Relaxed structures from a DFT study of interstitial As in GeTe (R3m)

They can include metastable forms and reference structures, such as a clean host or a free molecule. Learned potentials proposed many of the starting structures, and made any amorphous part.

A periodic cell (AsGe50Te50, charge -2, atomic moments summing to 0.4 μB), relaxed in r2SCAN+rVV10:
101
Lattice="10.4285 -6.0209 -7.205 0 12.0418 -7.205 10.4285 6.0209 7.205" pbc="T T T"
Ge 12.503 7.165 -10.778
Ge 10.541 3.431 -10.695
Ge 8.349 7.253 -10.556
Te 16.612 9.7 -9.494
Te 10.438 -1.131 -9.323
Te 14.617 6.072 -9.327
Te 4.201 9.708 -9.312
Te 12.49 9.718 -9.326
Te 8.352 2.405 -9.201
Te 6.17 6.056 -9.175
Te 10.526 6.064 -9.174
Te 8.356 9.886 -9.175
Te 12.675 2.402 -9.128
Ge 12.449 -2.488 -7.176
Ge 10.364 1.15 -7.236
Ge 14.56 1.161 -7.191
Ge 8.329 4.71 -7.198
Ge 12.517 4.739 -7.2
Ge 6.232 8.321 -7.2
Ge 10.47 8.317 -7.19
Ge 14.631 8.415 -7.238
Ge 4.126 11.94 -7.191
Ge 8.361 11.983 -7.176
Ge 12.525 11.966 -7.244
As 18.739 10.848 -7.07
Te 16.751 7.38 -5.781
Te 10.376 -3.639 -5.728
Te 8.341 0.043 -5.707
Te 12.492 0.06 -5.706
Te 6.264 3.647 -5.679
Te 10.441 3.664 -5.707
Te 14.64 3.689 -5.689
Te 8.351 7.228 -5.748
Te 4.151 7.277 -5.707
Te 12.566 7.287 -5.715
Te 1.988 10.891 -5.743
Te 6.229 10.877 -5.722
Te 10.489 10.884 -5.711
Te 14.708 10.896 -5.739
Te 18.819 10.857 -4.599
Ge 14.503 -1.233 -3.715
Ge 12.466 2.37 -3.662
Ge 16.65 2.378 -3.698
Ge 6.238 13.125 -3.683
Ge 10.473 13.103 -3.698
Ge 6.3 -1.235 -3.556
Ge 10.385 -1.226 -3.598
Ge 8.338 2.343 -3.629
Ge 4.21 2.369 -3.649
Ge 2.115 5.983 -3.559
Ge 6.254 5.975 -3.589
Ge 10.437 5.979 -3.59
Ge 14.609 5.994 -3.564
Ge 18.78 5.971 -3.589
Ge 4.181 9.544 -3.584
Ge 8.345 9.537 -3.645
Ge 16.588 9.543 -3.589
Ge 12.532 9.556 -3.565
Ge 14.626 13.182 -3.576
Te 8.353 11.981 -2.257
Te 10.529 15.713 -2.264
Te 2.118 1.3 -2.182
Te 14.566 1.305 -2.202
Te 18.804 1.329 -2.222
Te 6.262 1.284 -2.115
Te 10.451 1.28 -2.091
Te 4.179 4.865 -2.105
Te 8.354 4.877 -2.099
Te 12.529 4.884 -2.119
Te 16.698 4.885 -2.118
Te 6.288 8.482 -2.1
Te 10.43 8.491 -2.114
Te 12.533 12.088 -2.118
Te 14.515 8.438 -1.94
Ge 16.538 -0.012 -0.325
Ge 8.343 14.345 -0.292
Ge 14.654 3.532 0.018
Ge 18.778 3.529 -0.013
Ge 6.254 3.574 0.041
Ge 10.453 3.583 0.03
Ge 8.354 7.161 0.014
Ge 12.585 7.201 -0.024
Ge 16.7 7.173 -0.017
Ge 14.626 10.75 -0.02
Ge 6.262 10.822 0
Ge 10.444 10.822 0.014
Ge 12.506 14.426 -0.022
Te 10.376 13.397 1.426
Te 16.737 2.38 1.462
Te 4.138 2.471 1.49
Te 8.366 2.516 1.516
Te 12.558 2.469 1.497
Te 6.292 6.085 1.53
Te 10.453 6.099 1.516
Te 14.622 6.072 1.494
Te 8.357 9.729 1.482
Te 12.508 9.716 1.509
Ge 8.351 4.798 3.481
Ge 12.598 4.783 3.49
Ge 10.478 8.405 3.492
Ge 10.519 5.973 6.822

A periodic cell (AsGe50Te50, atomic moments summing to 0.6 μB), relaxed in r2SCAN+rVV10:
101
Lattice="10.4285 -6.0209 -7.205 0 12.0418 -7.205 10.4285 6.0209 7.205" pbc="T T T"
Ge 10.543 3.472 -10.755
Ge 12.522 7.169 -10.826
Ge 8.364 7.321 -10.629
Te 16.61 9.717 -9.539
Te 10.448 -1.144 -9.374
Te 14.622 6.074 -9.391
Te 4.203 9.696 -9.382
Te 12.514 9.696 -9.391
Te 8.37 2.407 -9.268
Te 12.653 2.402 -9.199
Te 6.212 6.086 -9.247
Te 10.505 6.086 -9.238
Te 8.356 9.868 -9.218
Ge 10.428 1.13 -7.254
Ge 14.637 8.394 -7.285
Ge 4.141 11.956 -7.253
Ge 8.362 4.708 -7.246
Ge 12.533 4.752 -7.248
Ge 6.257 8.34 -7.231
Ge 10.473 8.327 -7.243
As 18.755 10.773 -7.176
Ge 8.364 12.018 -7.205
Ge 12.575 11.966 -7.248
Te 10.389 -3.647 -5.795
Te 8.353 0.034 -5.773
Te 12.506 0.042 -5.763
Te 6.255 3.655 -5.768
Te 10.456 3.658 -5.764
Te 8.359 7.241 -5.791
Te 4.155 7.29 -5.77
Te 12.559 7.285 -5.775
Te 16.725 7.34 -5.791
Te 1.988 10.887 -5.841
Te 6.238 10.903 -5.765
Te 10.473 10.902 -5.768
Te 14.713 10.89 -5.825
Te 14.639 3.685 -5.749
Te 18.847 10.911 -4.711
Ge 14.534 -1.237 -3.777
Ge 8.358 2.345 -3.65
Ge 4.232 2.368 -3.697
Ge 12.489 2.372 -3.701
Ge 16.662 2.377 -3.744
Ge 8.361 9.513 -3.704
Ge 6.242 13.144 -3.738
Ge 10.479 13.122 -3.748
Ge 10.417 -1.261 -3.637
Ge 6.308 -1.247 -3.625
Ge 6.266 5.949 -3.642
Ge 2.12 5.976 -3.608
Ge 10.456 5.955 -3.635
Ge 14.618 5.987 -3.612
Ge 18.794 5.957 -3.633
Ge 4.19 9.547 -3.614
Ge 16.682 9.545 -3.56
Ge 12.544 9.553 -3.609
Ge 14.635 13.189 -3.627
Te 18.79 1.327 -2.288
Te 8.353 12.017 -2.3
Te 10.531 15.728 -2.339
Te 2.126 1.285 -2.241
Te 6.264 1.27 -2.17
Te 10.443 1.272 -2.177
Te 14.581 1.287 -2.248
Te 4.187 4.862 -2.159
Te 8.354 4.871 -2.163
Te 12.532 4.867 -2.163
Te 16.696 4.876 -2.175
Te 6.284 8.473 -2.179
Te 10.431 8.479 -2.172
Te 12.523 12.091 -2.191
Te 14.523 8.441 -2.021
Ge 16.561 -0.029 -0.391
Ge 8.364 14.206 -0.214
Ge 18.795 3.524 -0.059
Ge 12.6 7.194 -0.071
Ge 16.723 7.154 -0.06
Ge 14.626 10.769 -0.052
Ge 12.527 14.421 -0.077
Ge 2.03 3.529 -0.034
Ge 14.687 3.535 -0.034
Ge 6.256 3.572 -0.02
Ge 10.471 3.578 -0.03
Ge 4.141 7.186 -0.049
Ge 8.374 7.162 -0.021
Ge 6.277 10.8 -0.041
Ge 10.462 10.794 -0.041
Te 16.752 2.374 1.413
Te 4.141 2.461 1.423
Te 12.569 2.467 1.425
Te 10.454 6.09 1.446
Te 14.638 6.07 1.436
Te 8.363 9.716 1.424
Te 10.422 13.363 1.419
Te 8.36 2.523 1.453
Te 6.277 6.083 1.458
Te 12.515 9.705 1.457
Ge 8.357 4.807 3.436
Ge 12.622 4.78 3.442
Ge 10.492 8.398 3.463
Ge 10.554 5.948 6.773

A periodic cell (AsGe50Te50, charge -5), relaxed in r2SCAN+rVV10:
101
Lattice="10.4285 -6.0209 -7.205 0 12.0418 -7.205 10.4285 6.0209 7.205" pbc="T T T"
Ge 10.669 3.484 -10.899
Ge 12.478 7.138 -10.825
Ge 8.345 7.228 -10.565
Te 16.585 9.706 -9.485
Te 10.422 -1.101 -9.331
Te 14.552 6.052 -9.312
Te 4.238 9.734 -9.348
Te 12.447 9.731 -9.348
Te 8.334 2.44 -9.192
Te 6.163 6.064 -9.161
Te 10.511 6.073 -9.162
Te 8.334 9.863 -9.192
Te 12.611 2.397 -9.089
Ge 10.394 1.19 -7.335
Ge 14.565 8.425 -7.293
Ge 8.339 11.952 -7.272
Ge 12.454 -2.496 -7.2
Ge 14.532 1.17 -7.243
Ge 8.343 4.678 -7.23
Ge 12.49 4.692 -7.24
Ge 6.239 8.335 -7.218
Ge 10.451 8.327 -7.231
As 18.766 10.854 -7.055
Te 8.338 7.242 -5.755
Te 16.711 7.401 -5.796
Te 10.367 -3.601 -5.727
Te 8.34 0.08 -5.687
Te 12.468 0.072 -5.704
Te 14.613 3.7 -5.687
Te 4.151 7.287 -5.697
Te 12.531 7.288 -5.715
Te 2.026 10.888 -5.719
Te 6.179 10.874 -5.679
Te 10.504 10.882 -5.691
Te 14.656 10.898 -5.716
Te 6.295 3.637 -5.64
Te 10.39 3.636 -5.647
Te 18.804 10.798 -4.574
Ge 8.339 2.279 -3.779
Ge 14.485 -1.252 -3.749
Ge 6.356 -1.198 -3.699
Ge 10.329 -1.207 -3.682
Ge 4.268 2.312 -3.699
Ge 12.413 2.315 -3.675
Ge 16.659 2.366 -3.741
Ge 4.155 9.562 -3.702
Ge 12.537 9.573 -3.714
Ge 6.208 13.072 -3.704
Ge 10.488 13.067 -3.729
Ge 2.125 6.003 -3.581
Ge 6.269 5.956 -3.594
Ge 10.425 5.965 -3.591
Ge 14.578 6.01 -3.581
Ge 18.78 6.049 -3.622
Ge 8.341 9.524 -3.647
Ge 16.508 9.517 -3.647
Ge 14.646 13.162 -3.639
Te 8.345 11.972 -2.268
Te 10.529 15.724 -2.286
Te 2.133 1.319 -2.187
Te 14.555 1.324 -2.195
Te 18.77 1.341 -2.209
Te 4.183 4.869 -2.106
Te 8.343 4.874 -2.071
Te 12.505 4.877 -2.106
Te 16.69 4.925 -2.133
Te 6.245 8.506 -2.115
Te 10.439 8.509 -2.116
Te 12.563 12.077 -2.118
Te 6.263 1.241 -2.048
Te 10.411 1.249 -2.043
Te 14.5 8.437 -1.9
Ge 16.546 -0.075 -0.377
Ge 8.352 14.368 -0.299
Ge 4.229 -0.101 -0.162
Ge 12.478 -0.083 -0.143
Ge 18.781 3.563 -0.053
Ge 8.35 7.156 -0.053
Ge 16.757 7.226 -0.141
Ge 12.572 14.447 -0.089
Ge 6.255 3.528 -0.006
Ge 10.432 3.53 -0.005
Ge 14.668 3.535 -0.012
Ge 12.594 7.198 -0.042
Ge 14.639 10.724 -0.046
Ge 6.253 10.809 -0.02
Ge 10.465 10.8 -0.028
Te 10.413 13.421 1.414
Te 16.738 2.42 1.462
Te 4.13 2.462 1.489
Te 8.339 2.479 1.528
Te 12.556 2.472 1.483
Te 6.283 6.088 1.518
Te 10.41 6.095 1.517
Te 14.648 6.095 1.497
Te 12.508 9.716 1.523
Te 8.35 9.759 1.487
Ge 8.346 4.805 3.406
Ge 12.647 4.778 3.455
Ge 10.479 8.393 3.472
Ge 10.574 5.919 6.815

A periodic cell (AsGe50Te50, charge -4, atomic moments summing to 0.5 μB), relaxed in r2SCAN+rVV10:
101
Lattice="10.4285 -6.0209 -7.205 0 12.0418 -7.205 10.4285 6.0209 7.205" pbc="T T T"
Ge 10.664 3.498 -10.898
Ge 12.548 7.083 -10.787
Ge 8.373 7.231 -10.578
Te 16.61 9.725 -9.525
Te 4.17 9.762 -9.365
Te 10.44 -1.127 -9.333
Te 14.651 6.035 -9.276
Te 12.505 9.713 -9.335
Te 8.331 2.426 -9.194
Te 6.159 6.096 -9.2
Te 10.543 6.054 -9.169
Te 8.335 9.881 -9.217
Te 12.657 2.426 -9.144
Ge 10.397 1.152 -7.273
Ge 6.19 8.37 -7.251
Ge 12.443 -2.517 -7.2
Ge 8.338 4.726 -7.226
Ge 12.526 4.703 -7.221
Ge 10.452 8.319 -7.23
Ge 14.634 8.406 -7.245
Ge 12.541 11.949 -7.225
Ge 8.304 11.989 -7.207
As 18.789 10.866 -7.081
Te 8.322 7.266 -5.785
Te 16.762 7.396 -5.785
Te 14.702 10.924 -5.776
Te 10.409 -3.663 -5.712
Te 8.348 0.059 -5.711
Te 12.495 0.069 -5.744
Te 6.235 3.69 -5.707
Te 10.414 3.669 -5.689
Te 14.678 3.681 -5.699
Te 4.126 7.33 -5.73
Te 12.556 7.298 -5.728
Te 6.177 10.912 -5.741
Te 10.454 10.905 -5.728
Te 2.083 10.842 -5.561
Te 18.826 10.823 -4.603
Ge 14.503 -1.227 -3.747
Ge 4.189 2.338 -3.684
Ge 8.308 2.328 -3.662
Ge 12.466 2.354 -3.695
Ge 16.725 2.352 -3.735
Ge 8.277 9.543 -3.659
Ge 4.09 9.597 -3.738
Ge 6.213 13.083 -3.717
Ge 10.442 13.139 -3.724
Ge 10.402 -1.274 -3.616
Ge 6.294 -1.228 -3.647
Ge 2.093 6.008 -3.575
Ge 6.205 6.029 -3.623
Ge 10.409 5.984 -3.619
Ge 14.613 5.974 -3.585
Ge 18.799 5.997 -3.611
Ge 12.504 9.571 -3.607
Ge 14.61 13.236 -3.6
Ge 16.613 9.476 -3.532
Te 8.341 11.991 -2.282
Te 10.51 15.759 -2.301
Te 2.102 1.302 -2.187
Te 14.584 1.328 -2.231
Te 18.868 1.295 -2.193
Te 6.206 1.267 -2.084
Te 10.413 1.297 -2.148
Te 4.17 4.879 -2.127
Te 8.317 4.906 -2.132
Te 12.51 4.888 -2.144
Te 16.717 4.889 -2.135
Te 10.408 8.522 -2.138
Te 12.505 12.143 -2.146
Te 14.463 8.448 -1.952
Te 6.294 8.487 -2.03
Ge 16.586 -0.041 -0.407
Ge 8.357 14.371 -0.301
Ge 4.08 -0.083 -0.15
Ge 4.142 7.192 -0.06
Ge 8.256 7.225 -0.141
Ge 16.775 7.206 -0.088
Ge 6.276 10.776 -0.066
Ge 12.5 14.532 -0.102
Ge 18.824 3.501 -0.015
Ge 6.215 3.577 0
Ge 10.407 3.607 -0.036
Ge 14.668 3.554 -0.004
Ge 12.541 7.191 -0.041
Ge 10.424 10.817 -0.02
Ge 14.598 10.773 -0.036
Te 12.534 2.504 1.441
Te 10.397 13.438 1.394
Te 16.75 2.401 1.457
Te 4.128 2.466 1.481
Te 8.332 2.529 1.472
Te 6.296 6.107 1.498
Te 10.419 6.109 1.503
Te 14.614 6.101 1.464
Te 8.386 9.722 1.511
Te 12.487 9.73 1.492
Ge 8.342 4.835 3.397
Ge 12.541 4.855 3.371
Ge 10.448 8.377 3.387
Ge 10.604 5.898 6.786

A periodic cell (AsGe50Te50, charge -1), relaxed in r2SCAN+rVV10:
101
Lattice="10.4285 -6.0209 -7.205 0 12.0418 -7.205 10.4285 6.0209 7.205" pbc="T T T"
Ge 12.507 7.239 -10.769
Ge 10.516 3.551 -10.719
Ge 8.343 7.401 -10.69
Te 16.634 9.611 -9.475
Te 10.453 -1.188 -9.336
Te 14.612 6.012 -9.342
Te 4.185 9.661 -9.336
Te 12.511 9.662 -9.337
Te 12.657 2.338 -9.19
Te 8.346 2.35 -9.23
Te 6.208 6.077 -9.217
Te 10.489 6.08 -9.213
Te 8.349 9.832 -9.166
Ge 12.477 -2.416 -7.181
Ge 6.279 1.211 -7.197
Ge 10.416 1.211 -7.197
Ge 14.578 1.23 -7.212
Ge 4.186 4.846 -7.203
Ge 8.348 4.823 -7.2
Ge 12.512 4.842 -7.202
Ge 16.685 4.859 -7.18
Ge 6.253 8.414 -7.21
Ge 10.446 8.409 -7.213
Ge 14.621 8.457 -7.223
Ge 4.151 12.037 -7.18
Ge 8.351 12.039 -7.189
Ge 12.545 12.041 -7.181
As 18.774 10.812 -7.08
Te 10.386 -3.695 -5.769
Te 2.006 10.846 -5.762
Te 14.692 10.847 -5.764
Te 8.348 -0.015 -5.732
Te 12.503 -0.003 -5.722
Te 6.268 3.625 -5.74
Te 10.429 3.624 -5.737
Te 14.612 3.638 -5.727
Te 4.162 7.246 -5.735
Te 8.35 7.227 -5.743
Te 12.541 7.244 -5.738
Te 16.728 7.313 -5.744
Te 6.246 10.85 -5.717
Te 10.454 10.85 -5.719
Te 18.785 10.896 -4.606
Ge 14.55 -1.18 -3.675
Ge 16.647 2.466 -3.669
Ge 6.248 13.181 -3.683
Ge 10.45 13.172 -3.683
Ge 6.284 -1.163 -3.564
Ge 10.409 -1.16 -3.564
Ge 4.213 2.442 -3.637
Ge 8.347 2.419 -3.586
Ge 12.485 2.441 -3.634
Ge 2.125 6.046 -3.562
Ge 6.256 6.032 -3.578
Ge 10.437 6.033 -3.582
Ge 14.572 6.046 -3.564
Ge 18.774 6.035 -3.568
Ge 4.174 9.612 -3.569
Ge 8.348 9.6 -3.639
Ge 12.523 9.613 -3.572
Ge 14.62 13.261 -3.569
Ge 16.614 9.586 -3.519
Te 18.78 1.286 -2.26
Te 10.498 15.63 -2.268
Te 14.552 1.249 -2.204
Te 2.15 1.25 -2.204
Te 8.35 11.977 -2.213
Te 6.258 1.237 -2.118
Te 10.439 1.239 -2.116
Te 4.192 4.814 -2.11
Te 8.35 4.828 -2.121
Te 12.505 4.816 -2.115
Te 16.672 4.833 -2.13
Te 6.277 8.435 -2.117
Te 10.422 8.436 -2.12
Te 12.521 12.033 -2.141
Te 14.476 8.362 -1.991
Ge 16.6 0.041 -0.3
Ge 8.345 14.316 -0.256
Ge 6.265 3.632 0.045
Ge 10.432 3.637 0.045
Ge 14.643 3.609 0.02
Ge 18.778 3.588 -0.017
Ge 8.349 7.234 0.037
Ge 12.551 7.251 -0.014
Ge 10.444 10.879 0.024
Ge 12.504 14.477 -0.01
Te 16.738 2.332 1.435
Te 4.158 2.412 1.478
Te 8.352 2.447 1.515
Te 12.542 2.414 1.478
Te 6.276 6.03 1.501
Te 10.428 6.03 1.502
Te 14.622 6.02 1.482
Te 8.353 9.667 1.472
Te 12.518 9.656 1.476
Te 10.395 13.333 1.464
Ge 8.354 4.824 3.493
Ge 12.576 4.843 3.53
Ge 10.48 8.488 3.535
Ge 10.523 6.049 6.895

A periodic cell (AsGe50Te50, charge +1), relaxed in r2SCAN+rVV10:
101
Lattice="10.4285 -6.0209 -7.205 0 12.0418 -7.205 10.4285 6.0209 7.205" pbc="T T T"
Ge 10.397 3.647 -10.776
Ge 8.331 7.205 -10.78
Ge 12.531 7.24 -10.84
Te 10.395 -1.198 -9.369
Te 12.493 2.435 -9.368
Te 14.598 6.064 -9.372
Te 16.695 9.649 -9.368
Te 8.335 2.444 -9.313
Te 6.263 6.03 -9.302
Te 10.408 6.036 -9.314
Te 4.181 9.649 -9.331
Te 8.331 9.63 -9.344
Te 12.507 9.6 -9.327
Ge 10.452 1.183 -7.275
Ge 12.554 4.829 -7.28
Ge 14.68 8.505 -7.27
Ge 12.482 -2.44 -7.192
Ge 14.592 1.229 -7.173
Ge 4.194 4.821 -7.182
Ge 8.358 4.815 -7.23
Ge 16.703 4.88 -7.191
Ge 6.277 8.426 -7.188
Ge 10.423 8.436 -7.215
Ge 12.544 12.045 -7.182
Ge 16.692 12.047 -7.193
Te 10.395 -3.657 -5.779
Te 8.355 -0.073 -5.842
Te 12.504 -0.004 -5.755
Te 10.479 3.6 -5.842
Te 14.606 3.646 -5.756
Te 4.138 7.256 -5.76
Te 12.592 7.275 -5.834
Te 16.712 7.296 -5.775
Te 2.053 10.84 -5.781
Te 18.768 10.846 -5.752
Te 6.254 10.864 -5.764
Te 10.426 10.855 -5.752
Te 6.294 3.619 -5.703
Te 8.361 7.213 -5.701
Te 14.618 10.843 -5.731
Ge 8.341 2.065 -3.834
Ge 10.749 6.192 -3.823
Ge 1.985 6.05 -3.663
Ge 4.111 9.717 -3.657
Ge 10.459 -1.312 -3.638
Ge 6.254 -1.196 -3.582
Ge 14.594 -1.202 -3.593
Ge 12.56 2.379 -3.649
Ge 16.681 2.407 -3.606
Ge 4.146 2.453 -3.643
Ge 18.768 6.022 -3.625
Ge 6.077 6.131 -3.564
Ge 14.723 6.066 -3.63
Ge 8.312 9.646 -3.649
Ge 12.509 9.644 -3.586
Ge 16.712 9.669 -3.576
Ge 10.452 13.233 -3.61
Ge 6.269 13.262 -3.635
Ge 14.595 13.26 -3.585
Te 9.235 4.308 -2.474
Te 10.473 1.05 -2.229
Te 2.082 1.219 -2.162
Te 18.767 1.21 -2.162
Te 3.986 4.86 -2.193
Te 12.684 4.863 -2.224
Te 10.386 8.402 -2.152
Te 6.15 8.581 -2.191
Te 8.344 12.054 -2.166
Te 10.439 15.66 -2.172
Te 14.601 1.207 -2.134
Te 6.264 1.283 -2.139
Te 16.719 4.857 -2.12
Te 14.611 8.46 -2.136
Te 12.52 12.041 -2.123
As 7.281 5.433 -1.453
Ge 18.758 3.519 -0.066
Ge 4.132 0.012 0.008
Ge 8.349 0.001 -0.034
Ge 14.629 3.61 0.026
Ge 12.524 7.239 -0.041
Ge 16.693 7.235 -0.022
Ge 10.401 10.878 0.008
Ge 8.351 14.489 -0.045
Ge 12.51 14.458 -0.044
Ge 6.222 3.6 0.072
Ge 10.54 3.577 0.073
Ge 8.299 7.269 0.102
Te 8.357 2.441 1.427
Te 10.415 6.022 1.429
Te 12.498 9.644 1.439
Te 10.412 13.287 1.422
Te 16.703 2.41 1.477
Te 14.595 6.04 1.45
Te 4.047 2.368 1.553
Te 12.63 2.358 1.553
Te 6.188 6.073 1.63
Te 8.319 9.782 1.559
Ge 8.357 4.819 3.568
Ge 12.537 4.824 3.593
Ge 10.423 8.432 3.571
Ge 10.411 6.003 7.163

A periodic cell (AsGe25Te25, charge -1), relaxed in r2SCAN+rVV10:
51
Lattice="0 0 -10.8076 10.4285 6.0209 -3.6025 0 -12.0418 -3.6025" pbc="T T T"
Te 10.356 -3.598 -16.592
Te 8.297 -7.21 -16.516
Ge 8.188 -4.793 -14.482
Ge 6.251 -1.295 -14.322
Te 10.25 -5.995 -13.081
Te 2.115 -6.046 -12.97
Te 6.239 -5.977 -12.913
Te 4.116 -2.385 -12.934
Te 8.485 -2.417 -12.852
Te 10.409 1.17 -12.911
Te 6.271 1.214 -12.721
Ge 10.373 3.602 -11.095
Ge 1.922 -10.93 -10.965
Ge 4.182 0.016 -10.965
Ge 0.005 -7.314 -10.892
Ge 4.163 -7.286 -10.864
Ge 8.312 -7.151 -10.873
Ge 6.155 -3.681 -10.896
Ge 1.945 -3.638 -10.918
Ge 10.365 -3.631 -10.912
Ge 8.242 0.019 -10.884
Ge 6.212 3.528 -10.886
Te 6.36 -8.281 -9.372
Te 4.136 -4.869 -9.381
Te 8.324 -4.761 -9.358
Te 2.013 -1.24 -9.442
Te 8.423 2.465 -9.395
Te 2.173 -8.571 -9.339
Te 6.213 -1.172 -9.301
Te 4.171 2.363 -9.298
Ge 6.477 1.341 -7.573
Ge 3.971 -2.479 -7.359
Ge 2.013 -6.15 -7.268
Ge 6.159 -5.951 -7.295
Ge 8.266 -2.367 -7.256
Ge 4.1 -9.599 -7.13
Te 2.012 -3.768 -5.868
As 3.002 -0.647 -5.895
Te 8.514 0.03 -5.76
Te 0.02 -7.259 -5.701
Te 4.223 -7.103 -5.653
Te 6.162 -3.457 -5.738
Te 10.291 3.54 -5.537
Te 5.12 0.529 -5.374
Ge 1.972 -8.461 -3.691
Ge 0.035 -4.856 -3.662
Ge 4.111 -4.85 -3.723
Ge 8.357 2.424 -3.673
Ge 10.322 5.937 -3.71
Ge 1.933 -1.278 -3.628
Te 2.081 1.159 -2.127

A periodic cell (AsGe25Te25, charge -1), relaxed in r2SCAN+rVV10:
51
Lattice="0 0 -10.8076 10.4285 6.0209 -3.6025 0 -12.0418 -3.6025" pbc="T T T"
Te 8.368 -7.118 -16.537
Ge 8.282 -4.808 -14.513
Ge 10.361 -1.13 -14.502
Te 6.275 -6.082 -13.054
Te 4.15 -2.406 -13.079
Te 0.184 -9.559 -12.894
Te 2.13 -6.017 -12.915
Te 8.334 -2.337 -12.934
Te 6.309 1.195 -12.933
Ge 6.197 -3.826 -11.112
Ge 2.02 -3.624 -11.08
Ge 3.937 0.076 -11.112
Ge 2.044 -10.798 -11.004
Ge 8.545 0.174 -10.983
Ge 4.155 -7.331 -10.884
Ge 8.297 -7.126 -10.89
Ge 10.36 -3.492 -10.95
Ge 6.303 3.533 -10.945
Ge 10.424 3.732 -10.93
Te 4.171 -4.948 -9.52
Te 5.307 -1.743 -9.528
Te 1.959 -1.113 -9.519
Te 0.05 -11.921 -9.432
Te 0.125 -4.724 -9.378
Te 8.331 -4.615 -9.398
Te 4.325 2.323 -9.395
Te 8.494 2.604 -9.38
Te 2.168 -8.428 -9.328
Te 6.397 -8.262 -9.267
As 7.376 -0.513 -8.87
Ge 6.246 -6.024 -7.399
Ge 4.115 -9.639 -7.33
Ge 2.163 -6.041 -7.312
Ge 10.315 -5.943 -7.286
Ge 8.329 -2.311 -7.256
Ge 6.261 1.217 -7.279
Ge 3.987 -2.496 -7.124
Te 2.026 -10.761 -5.851
Te 0.215 -7.159 -5.77
Te 4.286 -7.209 -5.826
Te 6.246 -3.508 -5.773
Te 4.229 -0.029 -5.787
Te 1.969 -3.661 -5.533
Te 8.418 0.067 -5.522
Ge 4.086 -4.8 -3.768
Ge 2.038 -1.255 -3.764
Ge 6.242 -1.189 -3.789
Ge 2.111 -8.465 -3.707
Ge 8.341 2.383 -3.678
Ge 0.036 -4.778 -3.598
Te 0.014 -2.35 -2.113

A periodic cell (AsGe25Te25, charge +1), relaxed in r2SCAN+rVV10:
51
Lattice="0 0 -10.8076 10.4285 6.0209 -3.6025 0 -12.0418 -3.6025" pbc="T T T"
Ge 8.343 -4.968 -14.534
Ge 6.47 -1.35 -14.46
Ge 10.392 -1.276 -14.53
Ge 6.154 -8.341 -14.383
Te 6.263 2.008 -13.154
Te 8.415 4.824 -13.07
Te 0.001 -9.686 -12.972
Te 8.493 -2.657 -13.035
Te 4.03 -2.543 -12.963
Te 10.321 1.161 -12.999
Te 2.028 -6.07 -12.95
Te 6.247 -5.912 -12.861
As 6.417 -0.27 -12.153
Ge 2.171 -3.581 -11.02
Ge 8.663 0.207 -10.989
Ge 4.115 -7.242 -10.901
Ge 8.294 -7.215 -10.896
Ge 6.207 -3.641 -10.808
Ge 4.192 -0.157 -10.676
Te 2.046 -8.411 -9.398
Te 6.246 -8.424 -9.408
Te 4.138 -4.826 -9.381
Te 8.278 2.407 -9.381
Te 8.342 -4.836 -9.334
Te 4.166 2.363 -9.344
Te 2.019 -1.273 -9.247
Te 6.139 -1.302 -9.035
Ge 3.917 -9.619 -7.425
Ge 2.013 -6.068 -7.307
Ge 6.217 -6.064 -7.322
Ge 0.01 -2.475 -7.291
Ge 4.191 -2.436 -7.302
Ge 2.082 1.099 -7.274
Ge 0.011 -9.732 -7.243
Ge 8.256 -2.495 -7.182
Ge 6.198 1.106 -7.232
Te 0 -7.315 -5.774
Te 4.054 -7.186 -5.816
Te 0.003 -0.104 -5.787
Te 2.009 -3.68 -5.669
Te 6.215 -3.726 -5.733
Te 8.276 -0.055 -5.682
Te 4.138 -0.044 -5.681
Ge 8.491 2.519 -3.932
Ge 2.088 -1.3 -3.762
Ge 2.058 -8.514 -3.698
Ge 4.061 -4.909 -3.657
Ge 0.018 -4.804 -3.74
Te 0.004 -2.431 -2.221
Te 2.135 1.147 -2.133
Ge 0.021 -0.015 -0.082

A periodic cell (AsGe25Te25, charge +1), relaxed in r2SCAN+rVV10:
51
Lattice="0 0 -10.8076 10.4285 6.0209 -3.6025 0 -12.0418 -3.6025" pbc="T T T"
Te 10.411 -3.629 -16.522
Ge 8.297 -4.808 -14.482
Te 4.253 -2.352 -13.099
Te 8.416 -2.371 -13.03
Te 6.282 1.19 -12.959
Te 2.128 -6.015 -12.902
Te 6.247 -6.003 -12.949
Te 8.46 4.687 -12.82
Ge 6.387 -3.496 -11.194
Ge 0.022 -7.217 -10.973
Ge 1.86 -3.442 -10.969
Ge 4.158 -7.51 -10.884
Ge 8.237 -7.267 -10.881
Ge 4.128 -0.006 -10.917
Ge 8.418 0.034 -10.868
Ge 10.407 3.605 -10.854
Ge 10.317 -3.667 -10.81
Ge 6.246 3.571 -10.845
As 4.222 -3.435 -9.823
Te 6.421 -1.155 -9.472
Te 2.046 -8.566 -9.385
Te 0.145 -4.842 -9.361
Te 8.203 -4.844 -9.388
Te 1.944 -1.082 -9.421
Te 4.215 2.31 -9.372
Te 8.408 2.403 -9.346
Te 10.328 -1.302 -9.161
Te 4.126 -5.706 -8.814
Ge 10.273 -5.998 -7.255
Ge 8.32 -2.415 -7.293
Ge 6.28 1.117 -7.298
Ge 2.002 1.154 -7.281
Ge 4.041 -2.447 -7.207
Ge 1.951 -6.124 -7.084
Ge 6.309 -6.106 -7.054
Te 4.216 -0.014 -5.773
Te 2.068 -10.841 -5.738
Te 2.058 -3.684 -5.657
Te 6.201 -3.625 -5.738
Te 8.407 -0.066 -5.725
Te 0.005 -0.006 -5.746
Te 6.361 3.451 -5.735
Te 4.154 -7.317 -5.604
Ge 6.313 -1.164 -3.796
Ge 0.025 -4.896 -3.702
Ge 4.137 -4.793 -3.683
Ge 2.052 -1.182 -3.695
Ge 2.069 -8.432 -3.621
Ge 4.117 2.363 -3.627
Ge 8.333 2.35 -3.618
Te 0.003 -2.407 -2.214
